Relaxed structures: TiNiCuAl

In TiNiCuAl, every Ti atom was replaced by Nb or W. Each began in the structure of TiNiCuAl, and the atoms and the lattice relaxed within its symmetry.

TiNiCuAl (P4mm), spin-polarized, relaxed in PBE (VASP):
{"group": "P4mm", "cell": {"a": 2.865, "c": 6.529}, "sites": [["Al", "1b", 0.5, 0.5, 0.2606], ["Cu", "1a", 0, 0, 0.0192], ["Ni", "1a", 0, 0, 0.4824], ["Ti", "1b", 0.5, 0.5, 0.7378]]}

WNiCuAl (P4mm), held on the lattice of TiNiCuAl, relaxed in PBE (VASP):
{"group": "P4mm", "cell": {"a": 2.865, "c": 6.529}, "sites": [["Al", "1b", 0.5, 0.5, 0.2591], ["Cu", "1a", 0, 0, 0.0195], ["Ni", "1a", 0, 0, 0.4798], ["W", "1b", 0.5, 0.5, 0.7416]]}
